Triclinic CrCu4 from first principles

CrCu4 was built from CrPt4 (I4/m) by replacing Pt by Cu.

VASP relaxed the cell in PBEsol, with PBE PAW potentials (Cr_pv, Cu), a 500 eV cutoff, Gaussian smearing of 0.1 eV. That geometry also served for r2SCAN (GPAW) and BEEF-vdW (VASP). A copy was also relaxed with the machine-learned potential PET-OMat-S.

Computing times, on virtual CPUs of a shared Intel Xeon server
Method | k-points | One run
PBEsol (VASP) | 8×8×5 | not given
BEEF-vdW (VASP) | 8×8×5 | not given
r2SCAN (GPAW) | 8×8×5 | 16 min on 8 CPUs
PET-OMat-S | n/a | under 1 s on 1 CPU
PBEsol+DMFT (w2dynamics) | 10×8×8 | not given
One run is the wall time to compute the 10-atom cell from scratch, at fixed geometry with those k-points, plus any analysis of its bands, orbitals and charges, which differs between methods. DMFT's k-points and times are for primitive cells, which can have fewer atoms, and one run covers its bands and all the iterations of its loop.

The relaxed crystal lies within 0.1 Å of the higher symmetry C2/m. In a test of crystals so near a higher symmetry, about one in twenty had stopped over 1 meV per atom short of its minimum. BEEF-vdW is a GGA with nonlocal correlation for dispersion forces, fitted with surface chemistry in mind. The density of states is a broadened average over interpolated bands, and can be 20% or more from the value at the Fermi level itself. Bulk CrCu4 was computed with one antiparallel order, which can lower its symmetry. At its relaxed geometry under PBEsol, the parallel order ends about 25 meV per magnetic atom lower, so the moment, gap and stability given are not the ground state's.

{"space_group": "P-1 (No. 2)", "abc_angstrom": [3.634, 4.418, 4.429], "angles": [81.1, 66.15, 65.89], "sites": [["Cr", "1a", 0, 0, 0], ["Cu", "2i", 0.1966, 0.3995, 0.2042], ["Cu", "2i", 0.5971, 0.2032, 0.6015]]}

Formation energy (eV/atom): PBEsol gives 0.204, PET-OMat-S gives 0.167
Volume per atom (Å³): PBEsol gives 11.87, PET-OMat-S gives 12.29
Bulk modulus (GPa): PET-OMat-S gives 120
Density of states within 0.4 eV of E_F (states/eV per atom): PBEsol gives 0.59, r2SCAN gives 0.44, BEEF-vdW gives 0.53

It has no band gap in PBEsol, and the states at the Fermi level are mainly Cr d and Cu d. Dynamical mean-field theory (PBEsol+DMFT in w2dynamics; U = 4.5 eV and J = 0.7 eV on Cr d) describes the paramagnet at 600 K. Such results depend on U and J. The paramagnet is a bad metal, in which d electrons of Cr scatter too strongly to form quasiparticles, so it has no mass enhancement. It has unscreened d moments of up to 3.8 μB.

At 0 K, PET-OMat-S finds no imaginary vibration in a supercell of 80 atoms. In PBEsol it is unstable against its elements.